Relaxed structures: Nb3Mo3Co7

In Nb3Mo3Co7, every Nb atom was replaced by Ti, Ta or W. Each began in the structure of Nb3Mo3Co7, and the atoms and the lattice relaxed within its symmetry.

W3Mo3Co7 (R3m), held on the lattice of Nb3Mo3Co7, spin-polarized, relaxed in LDA:
{"group": "R3m", "cell": {"a": 4.71, "c": 25.204}, "sites": [["Co", "3a", 0, 0, 0.0001], ["Co", "9b", 0.0007, 0.5003, 0.41], ["Co", "9b", 0.1668, 0.3335, 0.9234], ["Mo", "3a", 0, 0, 0.1654], ["Mo", "3a", 0, 0, 0.4508], ["Mo", "3a", 0, 0, 0.5492], ["W", "3a", 0, 0, 0.3469], ["W", "3a", 0, 0, 0.6529], ["W", "3a", 0, 0, 0.8346]]}
